Relaxed structures: CdI2

Sheets with different numbers of (0001) layers were taken from layered CdI2, stacked as in the bulk. Each sheet stands free in vacuum, and its atoms and in-plane lattice relaxed.

CdI2 (R-3m), relaxed in PBE+D3(BJ) (VASP):
{"group": "R-3m", "cell": {"a": 4.244, "c": 61.302}, "sites": [["Cd", "3a", 0, 0, 0], ["Cd", "6c", 0, 0, 0.4445], ["I", "6c", 0, 0, 0.1394], ["I", "6c", 0, 0, 0.2504], ["I", "6c", 0, 0, 0.3616]]}

A sheet of CdI2 (R-3m), 1 layer, relaxed in PBE+D3(BJ) (VASP):
3
Lattice="4.2425 0 0 -2.1212 3.6741 0 0 0 16.4629" pbc="T T F"
I 2.121 1.225 6.489
Cd 0 0 8.231
I 0 2.449 9.973

A sheet of CdI2 (R-3m), 2 layers, relaxed in PBE+D3(BJ) (VASP):
6
Lattice="4.241 0 0 -2.1205 3.6728 0 0 0 23.2736" pbc="T T F"
I 2.121 1.224 6.465
Cd 0 0 8.207
I 0 2.449 9.944
I 2.121 1.224 13.33
Cd 0 2.449 15.067
I 0 0 16.809

A sheet of CdI2 (R-3m), 3 layers, relaxed in PBE+D3(BJ) (VASP):
9
Lattice="4.2401 0 0 -2.12 3.672 0 0 0 30.0799" pbc="T T F"
I 2.12 1.224 6.436
Cd 0 0 8.178
I 0 2.448 9.915
I 2.12 1.224 13.304
Cd 0 2.448 15.042
I 0 0 16.778
I 2.12 1.224 20.165
Cd 0 2.448 21.903
I 0 0 23.645
